Trigonal Al4W2Mo3 from first principles

This crystal was derived from Ta4W2Mo3 (P-3m1) by replacing Ta by Al.

VASP relaxed the cell in r2SCAN, with PBE PAW potentials (Al, Mo_sv, W_sv), a 450 eV cutoff, Gaussian smearing of 0.1 eV. That geometry also served for the hybrid HSE06 (VASP) and RPA@r2SCAN (VASP).

Computing times, on virtual CPUs of a shared Intel Xeon server
Method | k-points | One run
r2SCAN (VASP) | 9×9×4 | not given
r2SCAN (GPAW) | 9×9×4 | 2.1 min on 6 CPUs
rSCAN (VASP) | 9×9×4 | not given
HSE06 (VASP) | 8×8×4 | not given
RPA@r2SCAN (VASP) | n/a | not given
PBEsol+DMFT (w2dynamics) | 8×8×4 | not given
One run is the wall time to compute the 9-atom cell from scratch, at fixed geometry with those k-points, plus any analysis of its bands, orbitals and charges, which differs between methods. HSE06 (VASP) takes its exact exchange from every second k-point along each axis. The RPA's time for a cell covers about twenty starts of its program, on the primitive cell and several k-meshes, which count as one run. DMFT's k-points and times are for primitive cells, which can have fewer atoms, and one run covers its bands and all the iterations of its loop.

A machine-learned potential finds that this structure, once disturbed, distorts and gains at least 144 meV per atom. The RPA's numerical error is about 5 meV per atom in a crystal with a clear gap and 15 in one without, or at times three times that, so it doesn't resolve smaller differences. HSE06 tends to make a metal's bands too wide and its moments too large, so a GGA is often nearer to measurement. The density of states is a broadened average over interpolated bands, and can be 20% or more from the value at the Fermi level itself.

The crystal is trigonal (P-3m1). Its primitive cell in POSCAR format:
Al4W2Mo3
1.0
4.4539 0 0
-2.227 3.8572 0
0 0 7.9931
Mo Al W
3 4 2
Direct
0 0 0
0.3333 0.6667 0.4651
0.6667 0.3333 0.5349
0 0 0.3285
0 0 0.6715
0.3333 0.6667 0.1209
0.6667 0.3333 0.8791
0.3333 0.6667 0.785
0.6667 0.3333 0.215

Property | Method and value
Formation energy (eV/atom) | r2SCAN gives 0.046, RPA@r2SCAN gives 0.071
Volume per atom (Å³) | r2SCAN gives 15.26
Density of states at E_F (states/eV per atom) | r2SCAN gives 0.84, HSE06 gives 0.57

It has no band gap in r2SCAN, and the states at the Fermi level are mainly Mo d and W d. It has none in HSE06 either. The force field EAM disagrees on the volume per atom, giving 16.39 Å³. Dynamical mean-field theory (PBEsol+DMFT in w2dynamics; U = 3.2 eV and J = 0.53 eV on Mo d) describes the paramagnet at 600 K. Such results depend on U and J. The paramagnet is a Fermi liquid. It has a mass enhancement of 1.1 and no large unscreened d moment.

At 0 K, the machine-learned potential PET-OMAD-S finds it unstable against strain. In r2SCAN it is unstable against its elements.